Trigonal Cu2OSe from first principles

This crystal was modelled from Mn2OSe (R-3m; itself made from MnSe by substitution) by replacing Mn by Cd, then replacing Cd by Cu.

PBEsol: plane-wave DFT (VASP), gave the structure
SevenNet-l3i5: machine-learned potential, relaxed for itself
PBE: plane-wave DFT (Quantum ESPRESSO), relaxed for itself

Computing times, on virtual CPUs of a shared server
Method | k-points | One run
PBEsol (VASP) | 11×11×11 | not given
PBE (Quantum ESPRESSO) | 11×11×11 | 90 s on 4 CPUs
r2SCAN (VASP) | 11×11×11 | not given
SevenNet-l3i5 | n/a | under 1 s on 1 CPU
One run is the wall time to compute the 4-atom cell from scratch, at fixed geometry with those k-points, plus any analysis of its bands, orbitals and charges, which differs between methods.

A machine-learned potential finds that this structure, once disturbed, distorts and gains at least 94 meV per atom. The density of states is a broadened average over interpolated bands, and can be 20% or more from the value at the Fermi level itself. The Fermi velocity is from interpolated bands, which at times puts it 10 to 20% too low.

The crystal is trigonal (R-3m). Its primitive cell in fractional coordinates:
a, b, c = 3.196, 3.196, 5.849 Å; α, β, γ = 105.86°, 105.86°, 60°
O 0 0 0
Cu 0.2662 0.2662 0.7987
Cu 0.7338 0.7338 0.2013
Se 0.5 0.5 0.5

Property | PBEsol | SevenNet-l3i5 | PBE
Formation energy (eV/atom) | −0.251 | n/a | n/a
Volume per atom (Å³) | 12.28 | 12.87 | 12.90
Density of states at E_F (states/eV per atom) | 0.43 | n/a | 0.45
Highest phonon at Γ (cm⁻¹) | n/a | 250 | n/a
Mean Fermi velocity (10⁵ m/s) | 5.4 | n/a | 5.2

It has no band gap in PBEsol, and the states at the Fermi level are mainly Cu d and Se p. Local-orbital revPBE in the program SIESTA disagrees on the formation energy, giving −0.121 eV/atom.

At 0 K, local-orbital revPBE in the program SIESTA finds it unstable, with imaginary vibration at the zone centre (down to 75i cm⁻¹).